Relaxed structures: Rb2GeBr3Cl2I

The Br and I atoms of Rb2GeBr3Cl2I were arranged in different patterns on the sites that they share. All patterns used one cell of 18 atoms with 8 of these sites, and the atoms and the lattice relaxed.

Rb2GeBr3Cl2I (Cm), Cm order with 60% unlike pairs, relaxed in PBEsol (GPAW):
{"group": "Cm", "cell": {"a": 10.227, "b": 10.832, "c": 7.255, "beta": 134.43}, "sites": [["Br", "2a", 0.0115, 0, 0.4675], ["Br", "4b", 0.2471, 0.2686, 0.993], ["Cl", "2a", 0.4383, 0.5, 0.9303], ["Cl", "2a", 0.4924, 0, 0.5448], ["Ge", "2a", 0.2443, 0.5, 0.9887], ["I", "2a", 0.0124, 0.5, 0.0542], ["Rb", "4b", 0.2613, 0.2448, 0.5142]]}

Rb2GeBr3Cl2I (Cm), Cm order with 50% unlike pairs, relaxed in PBEsol (GPAW):
{"group": "Cm", "cell": {"a": 10.464, "b": 10.567, "c": 10.378, "beta": 90.99}, "sites": [["Br", "2a", 0.0014, 0, 0.4904], ["Br", "2a", 0.2348, 0, 0.2501], ["Br", "4b", 0.494, 0.2366, 0.7428], ["Br", "4b", 0.4965, 0.2641, 0.2513], ["Cl", "2a", 0.2717, 0, 0.7405], ["Cl", "2a", 0.2747, 0.5, 0.2514], ["Cl", "2a", 0.4902, 0, 0.5183], ["Cl", "2a", 0.493, 0.5, 0.0283], ["Ge", "2a", 0.4926, 0, 0.7406], ["Ge", "2a", 0.4953, 0.5, 0.251], ["I", "2a", 0.2522, 0.5, 0.7445], ["I", "2a", 0.4951, 0, 0.0044], ["Rb", "4b", 0.2443, 0.2468, 0.0044], ["Rb", "4b", 0.25, 0.2429, 0.4952]]}

Rb2GeBr3Cl2I (P1), Cm order with 40% unlike pairs, relaxed in PBEsol (GPAW):
18
Lattice="-7.4087 0.0748 0.0436 0.0739 -7.3445 0.0003 0.0366 -0.0963 10.5019" pbc="T T T"
Rb 0.029 -3.643 0.007
Br -3.668 -3.578 0.174
I -5.559 -5.558 2.63
Br -1.886 -5.356 2.658
Ge -3.676 -3.605 2.677
Cl -5.339 -1.988 2.69
Br -1.932 -1.842 2.689
Cl -3.686 -3.639 4.995
Rb -3.62 -7.326 5.28
Rb -7.318 -3.612 5.272
Br 0.092 -7.335 5.403
Ge 0.084 -7.363 7.906
Cl -1.579 -5.746 7.919
I -1.873 -1.971 7.859
Br -5.609 -1.694 7.931
Br -5.581 -5.525 7.962
Cl 0.074 -7.397 10.224
Rb -3.559 -7.37 10.501
